Ag3POS3 (Cm)

This crystal was modelled from Cu3POSe3 (Cm) by replacing Cu by Ag, then replacing Se by S.

VASP relaxed the cell in HSE06, with PBE PAW potentials (O, P, S, Ag), a 520 eV cutoff, Gaussian smearing of 0.1 eV, 25% exact exchange screened at 0.2 1/Å, and energies, forces and stresses corrected to twice the k-points along each axis by r2SCAN's change. That geometry also served for mBEEF (VASP). A copy was also relaxed with r2SCAN (VASP) and the machine-learned potential MACE-MPA-0.

Computing times, on virtual CPUs of a shared Intel Xeon server
Method | k-points | One run
HSE06 (VASP) | 3×3×3 | 5.9 min on 12 CPUs
r2SCAN (VASP) | 7×7×7 | 3.7 min on 4 CPUs
mBEEF (VASP) | 7×7×7 | 4.9 min on 4 CPUs
MACE-MPA-0 | n/a | under 1 s on 1 CPU
One run is the wall time to compute the 8-atom cell from scratch, at fixed geometry with those k-points, plus any analysis of its bands, orbitals and charges, which differs between methods. Semilocal runs correct the energies, forces and stresses of HSE06 (VASP) for a coarse k-mesh, and a single run's time leaves them out.

The formation energy's elemental references include orthorhombic P and the S8 molecule. mBEEF is a meta-GGA that was fitted to molecules, solids and adsorption together. mBEEF typically makes a semiconductor's gap 0.5 eV too narrow. The HSE06 k-mesh is coarse, which can put its gap about 0.05 eV off.

The crystal is monoclinic (Cm). Its primitive cell in extended XYZ format, in Å:
8
Lattice="4.3574 -3.8111 -0.0294 4.3574 3.8111 -0.0294 -4.3076 0 5.071" pbc="T T T"
O 0.598 0 3.803
P -0.638 0 4.657
Ag 4.342 0 4.926
Ag 1.323 -1.727 2.153
Ag 1.323 1.727 2.153
S -2.347 0 3.509
S 3.52 -1.637 0.846
S 3.52 1.637 0.846

P has 1 O at 1.50 and 3 S at 2.06 to 2.07 Å.

Property | HSE06 | r2SCAN | MACE-MPA-0 | mBEEF
Band gap (eV) | 1.95 | 1.07 | n/a | 1.39
Formation energy (eV/atom) | −0.514 | −0.515 | −0.433 | n/a
Volume per atom (Å³) | 20.93 | 20.20 | 21.18 | n/a
Harmonic-mean electron mass (m_e) | n/a | 0.286 | n/a | 0.303
Harmonic-mean hole mass (m_e) | n/a | 0.70 | n/a | 0.78

In HSE06 the gap is indirect; the conduction edge is mainly Ag s and S s.

At 0 K, MACE-MPA-0 finds a vibration that is very soft or unstable.